Relaxed structures: AlIn3PAs3

Hydrostatic pressure was applied to AlIn3PAs3. The atoms and the lattice relaxed at each pressure.

AlIn3PAs3 (Pm), at 1.5 GPa, relaxed in PBE (GPAW):
{"group": "Pm", "cell": {"a": 5.939, "b": 4.211, "c": 8.416, "beta": 90.1}, "sites": [["Al", "1a", 0.9937, 0, 0.7431], ["As", "1a", 0.7615, 0, 0.9873], ["As", "1b", 0.2191, 0.5, 0.7455], ["As", "1b", 0.2601, 0.5, 0.2536], ["In", "1a", 0.997, 0, 0.2566], ["In", "1b", 0.4959, 0.5, 0.9906], ["In", "1b", 0.5124, 0.5, 0.5101], ["P", "1a", 0.7603, 0, 0.5132]]}

AlIn3PAs3 (Pm), at 3 GPa, relaxed in PBE (GPAW):
{"group": "Pm", "cell": {"a": 5.893, "b": 4.18, "c": 8.354, "beta": 90.1}, "sites": [["Al", "1a", 0.9941, 0, 0.7431], ["As", "1a", 0.7618, 0, 0.9872], ["As", "1b", 0.2188, 0.5, 0.7454], ["As", "1b", 0.2602, 0.5, 0.2537], ["In", "1a", 0.9965, 0, 0.2567], ["In", "1b", 0.4958, 0.5, 0.9905], ["In", "1b", 0.5126, 0.5, 0.5102], ["P", "1a", 0.7602, 0, 0.5133]]}

AlIn3PAs3 (Pm), at 4.5 GPa, relaxed in PBE (GPAW):
{"group": "Pm", "cell": {"a": 5.852, "b": 4.152, "c": 8.299, "beta": 90.1}, "sites": [["Al", "1a", 0.9945, 0, 0.7432], ["As", "1a", 0.762, 0, 0.9871], ["As", "1b", 0.2184, 0.5, 0.7453], ["As", "1b", 0.2603, 0.5, 0.2537], ["In", "1a", 0.9961, 0, 0.2567], ["In", "1b", 0.4957, 0.5, 0.9903], ["In", "1b", 0.5127, 0.5, 0.5103], ["P", "1a", 0.7602, 0, 0.5134]]}

AlIn3PAs3 (Pm), at 6 GPa, relaxed in PBE (GPAW):
{"group": "Pm", "cell": {"a": 5.814, "b": 4.127, "c": 8.248, "beta": 90.1}, "sites": [["Al", "1a", 0.9948, 0, 0.7433], ["As", "1a", 0.7622, 0, 0.9871], ["As", "1b", 0.2181, 0.5, 0.7451], ["As", "1b", 0.2605, 0.5, 0.2537], ["In", "1a", 0.9958, 0, 0.2567], ["In", "1b", 0.4956, 0.5, 0.9901], ["In", "1b", 0.5129, 0.5, 0.5104], ["P", "1a", 0.7602, 0, 0.5135]]}
